Relaxed structures: ScZn2Ga2

Films of ScZn2Ga2 with (100) faces were cut to different thicknesses. Each has the bulk's composition, and bare surfaces. Indices refer to the conventional cell of the ordered crystal (I4/mmm). The in-plane lattice was held at the bulk's, and all atoms relaxed.

ScZn2Ga2 (I4/mmm), relaxed in PBEsol:
{"group": "I4/mmm", "cell": {"a": 3.904, "c": 10.825}, "sites": [["Ga", "4e", 0, 0, 0.3918], ["Sc", "2a", 0, 0, 0], ["Zn", "4d", 0, 0.5, 0.25]]}

ScZn2Ga2 (I4/mmm), relaxed in r2SCAN+rVV10:
{"group": "I4/mmm", "cell": {"a": 3.918, "c": 10.821}, "sites": [["Ga", "4e", 0, 0, 0.3916], ["Sc", "2a", 0, 0, 0], ["Zn", "4d", 0, 0.5, 0.25]]}

The (100) surface of ScZn2Ga2 (I4/mmm), 3.9 Å film, relaxed in r2SCAN:
10
Lattice="10.856 0 0 0 3.935 0 0 0 14.952" pbc="T T F"
Ga 1.335 1.967 6.221
Ga 9.521 1.967 6.221
Zn 2.887 0 6.527
Zn 7.969 0 6.527
Sc 5.428 1.967 7.237
Sc 0 0 7.715
Zn 2.541 1.967 8.425
Zn 8.315 1.967 8.425
Ga 4.093 0 8.731
Ga 6.763 0 8.731

The (100) surface of ScZn2Ga2 (I4/mmm), 3.9 Å film, relaxed in PBEsol:
10
Lattice="10.8252 0 0 0 3.904 0 0 0 14.952" pbc="T T F"
Ga 1.367 1.952 6.194
Ga 9.458 1.952 6.194
Zn 2.984 0 6.465
Zn 7.842 0 6.465
Sc 5.413 1.952 7.224
Sc 0 0 7.728
Zn 2.429 1.952 8.487
Zn 8.396 1.952 8.487
Ga 4.045 0 8.758
Ga 6.78 0 8.758

The (100) surface of ScZn2Ga2 (I4/mmm), 3.9 Å film, relaxed in r2SCAN+rVV10:
10
Lattice="10.8202 0 0 0 3.9182 0 0 0 14.952" pbc="T T F"
Ga 1.339 1.959 6.211
Ga 9.481 1.959 6.211
Zn 2.904 0 6.516
Zn 7.916 0 6.516
Sc 5.41 1.959 7.225
Sc 0 0 7.727
Zn 2.506 1.959 8.436
Zn 8.314 1.959 8.436
Ga 4.071 0 8.741
Ga 6.749 0 8.741

The (100) surface of ScZn2Ga2 (I4/mmm), 5.9 Å film, relaxed in r2SCAN:
15
Lattice="10.856 0 0 0 3.935 0 0 0 16.904" pbc="T T F"
Ga 1.24 1.967 6.24
Ga 9.616 1.967 6.24
Zn 2.797 0 6.409
Zn 8.059 0 6.409
Sc 5.428 1.967 6.794
Sc 0 0 8.452
Ga 4.195 0 8.452
Ga 6.661 0 8.452
Zn 2.537 1.967 8.452
Zn 8.319 1.967 8.452
Sc 5.428 1.967 10.11
Zn 2.797 0 10.495
Zn 8.059 0 10.495
Ga 1.24 1.967 10.664
Ga 9.616 1.967 10.664

The (100) surface of ScZn2Ga2 (I4/mmm), 5.9 Å film, relaxed in PBEsol:
15
Lattice="10.8252 0 0 0 3.904 0 0 0 16.904" pbc="T T F"
Ga 1.248 1.952 6.275
Ga 9.578 1.952 6.275
Zn 2.833 0 6.384
Zn 7.992 0 6.384
Sc 5.413 1.952 6.795
Sc 0 0 8.452
Ga 4.187 0 8.452
Ga 6.638 0 8.452
Zn 2.553 1.952 8.452
Zn 8.272 1.952 8.452
Sc 5.413 1.952 10.109
Zn 2.833 0 10.52
Zn 7.992 0 10.52
Ga 1.248 1.952 10.629
Ga 9.578 1.952 10.629

The (100) surface of ScZn2Ga2 (I4/mmm), 5.9 Å film, relaxed in r2SCAN+rVV10:
15
Lattice="10.8202 0 0 0 3.9182 0 0 0 16.904" pbc="T T F"
Ga 1.239 1.959 6.247
Ga 9.581 1.959 6.247
Zn 2.8 0 6.407
Zn 8.02 0 6.407
Sc 5.41 1.959 6.784
Sc 0 0 8.452
Ga 4.182 0 8.452
Ga 6.639 0 8.452
Zn 2.53 1.959 8.452
Zn 8.29 1.959 8.452
Sc 5.41 1.959 10.12
Zn 2.8 0 10.497
Zn 8.02 0 10.497
Ga 1.239 1.959 10.657
Ga 9.581 1.959 10.657

The (100) surface of ScZn2Ga2 (I4/mmm), 7.8 Å film, relaxed in r2SCAN:
20
Lattice="10.856 0 0 0 3.935 0 0 0 18.856" pbc="T T F"
Ga 1.233 1.967 6.216
Ga 9.623 1.967 6.216
Zn 2.75 0 6.418
Zn 8.106 0 6.418
Sc 5.428 1.967 6.835
Ga 4.211 0 8.444
Ga 6.645 0 8.444
Zn 2.628 1.967 8.374
Zn 8.228 1.967 8.374
Sc 0 0 8.473
Ga 1.217 1.967 10.412
Sc 5.428 1.967 10.383
Ga 9.639 1.967 10.412
Zn 2.8 0 10.482
Zn 8.056 0 10.482
Sc 0 0 12.021
Zn 2.678 1.967 12.438
Zn 8.178 1.967 12.438
Ga 4.195 0 12.64
Ga 6.661 0 12.64

The (100) surface of ScZn2Ga2 (I4/mmm), 7.8 Å film, relaxed in PBEsol:
20
Lattice="10.8252 0 0 0 3.904 0 0 0 18.856" pbc="T T F"
Ga 1.238 1.952 6.227
Ga 9.587 1.952 6.227
Zn 2.798 0 6.396
Zn 8.027 0 6.396
Sc 5.413 1.952 6.829
Zn 2.621 1.952 8.376
Zn 8.204 1.952 8.376
Sc 0 0 8.489
Ga 4.201 0 8.457
Ga 6.624 0 8.457
Ga 1.211 1.952 10.399
Sc 5.413 1.952 10.367
Ga 9.614 1.952 10.399
Zn 2.792 0 10.48
Zn 8.034 0 10.48
Sc 0 0 12.027
Zn 2.615 1.952 12.46
Zn 8.211 1.952 12.46
Ga 4.175 0 12.629
Ga 6.651 0 12.629

The (100) surface of ScZn2Ga2 (I4/mmm), 7.8 Å film, relaxed in r2SCAN+rVV10:
20
Lattice="10.8202 0 0 0 3.9182 0 0 0 18.856" pbc="T T F"
Ga 1.232 1.959 6.224
Ga 9.588 1.959 6.224
Zn 2.762 0 6.419
Zn 8.058 0 6.419
Sc 5.41 1.959 6.82
Zn 2.621 1.959 8.377
Zn 8.2 1.959 8.377
Sc 0 0 8.473
Ga 4.199 0 8.452
Ga 6.621 0 8.452
Ga 1.211 1.959 10.404
Sc 5.41 1.959 10.383
Ga 9.609 1.959 10.404
Zn 2.79 0 10.479
Zn 8.031 0 10.479
Sc 0 0 12.036
Zn 2.648 1.959 12.437
Zn 8.172 1.959 12.437
Ga 4.178 0 12.632
Ga 6.642 0 12.632
